Relaxed structures: Cd2SnGeO6

Biaxial strain was applied to Cd2SnGeO6 in the (0001) plane. Positive strain is tensile. The atoms and the rest of the lattice relaxed, so that the only stress is the imposed one.

Cd2SnGeO6 (R3), +0.8% biaxial strain in the (0001) plane, relaxed in PBE (VASP):
{"group": "R3", "cell": {"a": 5.431, "c": 15.082}, "sites": [["Cd", "3a", 0, 0, 0.3683], ["Cd", "3a", 0, 0, 0.6312], ["Ge", "3a", 0, 0, 0.8428], ["O", "9b", 0.0048, 0.6167, 0.5742], ["O", "9b", 0.0255, 0.2976, 0.7599], ["Sn", "3a", 0, 0, 0.1556]]}

Cd2SnGeO6 (R3), +1.6% biaxial strain in the (0001) plane, relaxed in PBE (VASP):
{"group": "R3", "cell": {"a": 5.474, "c": 14.978}, "sites": [["Cd", "3a", 0, 0, 0.3696], ["Cd", "3a", 0, 0, 0.6304], ["Ge", "3a", 0, 0, 0.8429], ["O", "9b", 0.0048, 0.6168, 0.5742], ["O", "9b", 0.0258, 0.2975, 0.7597], ["Sn", "3a", 0, 0, 0.1554]]}

Cd2SnGeO6 (R3), +2.4% biaxial strain in the (0001) plane, relaxed in PBE (VASP):
{"group": "R3", "cell": {"a": 5.517, "c": 14.876}, "sites": [["Cd", "3a", 0, 0, 0.3704], ["Cd", "3a", 0, 0, 0.6291], ["Ge", "3a", 0, 0, 0.1569], ["O", "9b", 0.0544, 0.7163, 0.7591], ["O", "9b", 0.0617, 0.3692, 0.9072], ["Sn", "3a", 0, 0, 0.8448]]}

Cd2SnGeO6 (R3), +2.4% biaxial strain in the (0001) plane, other dimensions held, relaxed in PBE (VASP):
{"group": "R3", "cell": {"a": 5.517, "c": 15.19}, "sites": [["Cd", "3a", 0, 0, 0.3691], ["Cd", "3a", 0, 0, 0.6287], ["Ge", "3a", 0, 0, 0.1576], ["O", "9b", 0.0538, 0.7152, 0.7603], ["O", "9b", 0.0619, 0.3685, 0.9066], ["Sn", "3a", 0, 0, 0.8438]]}
